Relaxed structures: Si4GeC3

In Si4GeC3, one Ge atom in 4 was replaced by B or As. All runs used one cell of 32 atoms, in which the atoms and the lattice relaxed.

B substituting for Ge in Si4GeC3 (P-43m), 1 in 4, relaxed in r2SCAN (VASP):
{"group": "I-43m", "cell": {"a": 9.203}, "sites": [["B", "2a", 0, 0, 0], ["C", "24g", 0.0005, 0.2467, 0.7533], ["Ge", "6b", 0, 0, 0.5], ["Si", "8c", 0.1203, 0.1203, 0.1203], ["Si", "24g", 0.1362, 0.3613, 0.3613]]}
